Relaxed structures: In2Al3P3As2

In In2Al3P3As2, one Al atom in 15 (site 2 of 3) was replaced by Zn or Sn. All runs used one cell of 50 atoms, in which the atoms and the lattice relaxed.

In2Al3P3As2 (Imm2), relaxed in r2SCAN:
{"group": "Imm2", "cell": {"a": 4.031, "b": 4.051, "c": 28.677}, "sites": [["Al", "2a", 0, 0, 0.1971], ["Al", "2a", 0, 0, 0.4012], ["Al", "2a", 0, 0, 0.6055], ["As", "2b", 0, 0.5, 0.353], ["As", "2b", 0, 0.5, 0.5574], ["In", "2a", 0, 0, 0.0001], ["In", "2a", 0, 0, 0.7957], ["P", "2b", 0, 0.5, 0.1515], ["P", "2b", 0, 0.5, 0.7421], ["P", "2b", 0, 0.5, 0.9464]]}

Zn substituting for Al (site 2 of 3) in In2Al3P3As2 (Imm2), 1 in 15, relaxed in r2SCAN:
50
Lattice="-4.0617 -8.0353 0 8.1053 -4.0085 0 -2.0218 6.0219 14.3718" pbc="T T T"
In -0.007 -8.032 0.01
In 4.049 -8.026 0.003
In -0.006 -4.025 0.006
In 4.054 -4.003 0.006
In -0.002 -0.002 0.003
As 4.045 -10.036 1.648
As 4.051 -6.014 1.649
As -0.004 -2.014 1.649
As -0.003 -6.027 1.664
As 4.05 -2.001 1.664
Al -2.029 -2.01 3.042
Al -2.037 -6.045 3.053
Al 2.029 -6.041 3.057
Al 2.018 -1.987 3.057
Al 6.084 -1.983 3.053
P 2.037 -8.03 4.358
P -2.019 -4.02 4.357
P 2.024 -4.014 4.357
P 6.066 -4.008 4.357
P 2.01 0.002 4.358
Al 4.044 -8.036 5.643
Al 0.004 0.008 5.643
Zn -0.007 -8.032 5.65
Al 0.002 -4.015 5.684
Al 4.045 -4.013 5.684
P -0.003 -6.015 6.947
P 4.05 -2.013 6.947
P 4.047 -6.037 6.962
P 0 -1.991 6.962
P 0.002 2.008 6.961
In -2.011 -6.017 8.466
In 1.999 -6.012 8.472
In -2.029 -2.01 8.486
In 2.048 -2.016 8.472
In 6.058 -2.011 8.466
As 2.029 0.004 10.139
As 6.08 0.003 10.139
As -2.034 -4.018 10.157
As 2.024 -4.014 10.16
As -2.024 -0.001 10.157
Al -0.003 -4.013 11.533
Al -4.055 -0.006 11.533
Al 0.008 0.001 11.528
Al 4.054 0.004 11.521
Al -0.004 4.015 11.528
P -4.055 -2.014 12.837
P -0.003 -2.005 12.837
P 4.053 -2.003 12.832
P 0.002 2.008 12.836
P 4.055 2.011 12.832

Zn substituting for Al (site 2 of 3) in In2Al3P3As2 (Imm2), 1 in 15, relaxed in PBEsol:
50
Lattice="-4.0536 -8.0159 0 8.0875 -3.998 0 -2.0169 6.0069 14.3171" pbc="T T T"
In -0.008 -8.012 0.009
In 4.04 -8.006 0
In -0.007 -4.015 0.003
In 4.045 -3.993 0.003
In -0.002 -0.002 0
As 4.036 -10.011 1.64
As 4.041 -5.999 1.641
As -0.003 -2.009 1.641
As -0.004 -6.011 1.655
As 4.042 -1.997 1.655
Al -2.033 -6.031 3.045
Al 2.024 -6.028 3.049
Al -2.025 -2.005 3.033
Al 2.013 -1.98 3.049
Al 6.071 -1.977 3.045
P -2.015 -4.011 4.344
P 2.019 -4.004 4.343
P 6.053 -3.997 4.344
P 2.02 -8.01 4.353
P 2.018 0.003 4.353
Zn -0.008 -8.012 5.629
Al 4.032 -8.016 5.622
Al 0.006 0.008 5.622
Al 0.002 -4.007 5.665
Al 4.036 -4.001 5.665
P -0.003 -6.013 6.915
P 4.037 -6.021 6.939
P 0.001 -1.987 6.939
P 4.041 -1.995 6.915
P 0.002 2.003 6.938
In -2.005 -6.002 8.428
In 1.992 -5.997 8.435
In 2.046 -2.011 8.435
In 6.043 -2.006 8.428
In -2.025 -2.005 8.451
As -2.03 -4.01 10.113
As 2.019 -4.004 10.115
As -2.02 0 10.113
As 2.025 0.005 10.093
As 6.067 0.003 10.093
Al -0.004 -4.003 11.49
Al -4.046 -0.007 11.49
Al 0.009 0.001 11.484
Al 4.046 0.004 11.478
Al -0.005 4.005 11.484
P -4.046 -2.01 12.792
P -0.003 -2 12.792
P 4.044 -1.998 12.787
P 0.002 2.003 12.791
P 4.047 2.006 12.787

Sn substituting for Al (site 2 of 3) in In2Al3P3As2 (Imm2), 1 in 15, relaxed in r2SCAN:
50
Lattice="-4.063 -8.1238 0 8.1275 -4.0626 0 -2.0322 6.0932 14.3446" pbc="T T T"
In 4.061 -8.121 0.001
In 0.003 -0.004 0.001
As 4.064 -10.155 1.63
As 0.002 -6.096 1.635
As 4.073 -6.089 1.633
As -0.008 -2.036 1.633
As 4.062 -2.029 1.635
Al -2.033 -6.061 2.999
Al 2.039 -6.066 2.996
Al 2.025 -2.059 2.996
Al 6.097 -2.064 2.999
Al -2.032 -2.031 3.022
P 2.139 -8.127 4.252
P -2.013 -4.056 4.331
P 2.032 -4.062 4.333
P 6.077 -4.068 4.331
P 1.925 0.003 4.252
Al 4.056 -4.129 5.636
Al 0.008 -3.995 5.636
Sn 0.001 -8.124 5.689
Al -4.019 -4.077 5.657
Al -0.044 0.015 5.657
P 4.064 -6.13 6.942
P 0 -1.995 6.942
P 0 2.031 6.938
P 0.002 -5.934 7.031
P 4.062 -2.19 7.031
In -2.067 -6.071 8.522
In 2.07 -6.077 8.522
In -2.032 -2.031 8.484
In 1.994 -2.047 8.522
In -1.997 2.01 8.522
As -2.038 -4.044 10.144
As -2.026 -0.018 10.144
As 2.035 0.002 10.126
As 6.092 -0.002 10.126
As 2.032 -4.062 10.161
Al -0.006 -4.068 11.529
Al -4.058 0.007 11.529
Al 0.006 -0.004 11.521
Al 4.064 0 11.517
Al -0.006 4.066 11.521
P -4.064 -2.029 12.806
P 0.001 -2.033 12.806
P 4.063 -2.026 12.807
P 0 2.031 12.802
P 4.064 2.026 12.807
In -2.032 -2.031 14.343
In -2.032 2.03 14.342
In 2.032 2.032 14.342

Sn substituting for Al (site 2 of 3) in In2Al3P3As2 (Imm2), 1 in 15, relaxed in PBEsol:
50
Lattice="-4.0518 -8.0998 0 8.1061 -4.0512 0 -2.0272 6.0755 14.2938" pbc="T T T"
As 4.054 -10.126 1.623
As 0.003 -6.077 1.62
As 4.063 -6.074 1.625
As -0.009 -2.027 1.625
As 4.051 -2.024 1.62
Al -2.023 -6.039 2.989
Al 2.031 -6.044 2.985
Al 2.023 -2.057 2.985
Al 6.077 -2.062 2.989
Al -2.026 -2.025 3.015
P 2.123 -8.103 4.239
P 1.931 0.002 4.239
P 2.027 -4.05 4.321
P 6.066 -4.057 4.319
P -2.013 -4.044 4.319
Al -4.013 -4.061 5.644
Al 4.048 -4.11 5.615
Al 0.006 -3.991 5.615
Al -0.039 0.012 5.644
Sn 0.001 -8.1 5.667
P 4.054 -6.104 6.922
P 0 -1.997 6.922
P 0 2.025 6.918
P 0.002 -5.932 7.009
P 4.052 -2.169 7.009
In -2.026 -2.025 8.45
In -2.064 -6.057 8.491
In 2.067 -6.063 8.489
In 1.987 -2.038 8.489
In -1.988 2.008 8.491
As 2.027 -4.05 10.118
As -2.03 -4.031 10.101
As -2.022 -0.018 10.101
As 2.029 0.002 10.09
As 6.077 -0.003 10.09
Al -0.005 -4.057 11.491
Al -4.047 0.007 11.491
Al 0.004 -0.004 11.484
Al 4.053 -0.001 11.481
Al -0.004 4.054 11.484
P -4.054 -2.022 12.764
P 0.002 -2.028 12.764
P 4.052 -2.021 12.767
P 0 2.025 12.761
P 4.054 2.02 12.767
In -2.026 -2.025 14.285
In 2.023 -2.023 14.291
In -2.026 2.027 14.288
In 2.026 2.023 14.288
In -2.024 6.073 14.291
